Relaxed structures: MgHfTa2O8

One point defect at a time was put into MgHfTa2O8: Ta vacancy (site 1 of 2); H interstitial; Li interstitial. The perfect cell has 24 atoms. Its lattice was held, and the atoms relaxed.

MgHfTa2O8 (P2), relaxed in PBE (VASP):
{"group": "P2", "cell": {"a": 4.806, "b": 5.762, "c": 5.131, "beta": 91.23}, "sites": [["Hf", "1d", 0.5, 0.1654, 0.5], ["Mg", "1c", 0.5, 0.8241, 0], ["O", "2e", 0.2125, 0.6069, 0.1838], ["O", "2e", 0.2243, 0.3858, 0.6784], ["O", "2e", 0.2637, 0.1222, 0.1598], ["O", "2e", 0.2679, 0.8835, 0.6543], ["Ta", "1a", 0, 0.3333, 0], ["Ta", "1b", 0, 0.6803, 0.5]]}

A neutral Ta vacancy (site 1 of 2) in MgHfTa2O8 (P2), 24-atom cell, spin-polarized, relaxed in PBE (VASP):
23
Lattice="-4.5006 0 -5.3018 5.105 0 -4.9417 4.8028 -5.7621 0.18" pbc="T T T"
O 4.302 -5.044 -9.356
O 1.655 -0.686 -8.451
Hf 5.256 -4.91 -7.503
Ta 2.817 -1.928 -7.43
O 4.045 -3.391 -6.922
O -0.749 -0.686 -6.914
O 4.05 -0.627 -6.772
O 1.589 -2.173 -6.063
O 1.508 -5.254 -5.987
O 6.21 -5.044 -5.649
Mg 0.247 -1.006 -5.104
Mg 5.16 -1.006 -4.96
Ta 7.506 -3.879 -4.852
O -1.218 -2.219 -4.348
O 3.899 -5.254 -4.076
O 3.818 -2.173 -4
O 1.357 -0.627 -3.292
O 6.351 -3.547 -3.241
O 1.362 -3.391 -3.141
Ta 2.59 -1.928 -2.634
Hf 4.954 -4.762 -2.381
O 3.557 -3.547 -1.521
O 1.52 -2.219 -0.774

A neutral H interstitial in MgHfTa2O8 (P2), 24-atom cell, spin-polarized, relaxed in PBE (VASP):
25
Lattice="-4.5006 0 -5.3018 5.105 0 -4.9417 4.8028 -5.7621 0.18" pbc="T T T"
O 4.245 -5.112 -9.237
O 1.883 -3.586 -8.474
O 1.657 -0.707 -8.37
Ta 2.88 -1.885 -7.528
Hf 5.2 -4.977 -7.379
O -0.728 -0.78 -6.879
O 4.122 -0.696 -6.715
O 3.97 -3.525 -6.613
H 5.537 -2.743 -6.109
O 1.759 -2.265 -5.954
O 1.504 -5.044 -5.878
O 6.29 -5.064 -5.637
Mg 0.258 -1.042 -5.073
Ta 2.712 -3.795 -4.904
Mg 5.182 -0.864 -4.875
Ta 7.564 -3.902 -4.766
O -1.174 -2.275 -4.258
O 3.938 -5.046 -4.113
O 3.834 -2.208 -4.085
O 1.474 -3.629 -3.302
O 1.31 -0.732 -3.293
Ta 2.578 -1.976 -2.609
Hf 4.994 -4.849 -2.32
O 3.536 -3.565 -1.479
O 1.263 -2.301 -0.834

A neutral Li interstitial in MgHfTa2O8 (P2), 24-atom cell, spin-polarized, relaxed in PBE (VASP):
25
Lattice="-4.5006 0 -5.3018 5.105 0 -4.9417 4.8028 -5.7621 0.18" pbc="T T T"
O 4.253 -5.097 -9.266
O 1.638 -0.683 -8.417
Ta 2.855 -1.891 -7.593
Hf 5.218 -4.888 -7.465
O -0.71 -0.712 -6.893
O 4.072 -0.683 -6.769
O 3.879 -3.55 -6.61
O 1.703 -2.262 -5.998
O 1.456 -5.097 -5.919
O 6.269 -4.967 -5.68
Mg 0.302 -0.979 -5.122
Ta 2.551 -3.806 -5
Ta 7.659 -3.806 -4.883
Li 5.105 -3.45 -4.942
Mg 5.105 -0.884 -4.942
O 3.941 -4.967 -4.203
O -1.098 -2.262 -4.245
O 3.72 -2.261 -4.081
O 1.487 -3.554 -3.359
O 1.315 -0.712 -3.351
O 6.331 -3.55 -3.273
Ta 2.552 -1.889 -2.471
Hf 4.992 -4.888 -2.418
O 3.618 -3.554 -1.583
O 1.385 -2.261 -0.861
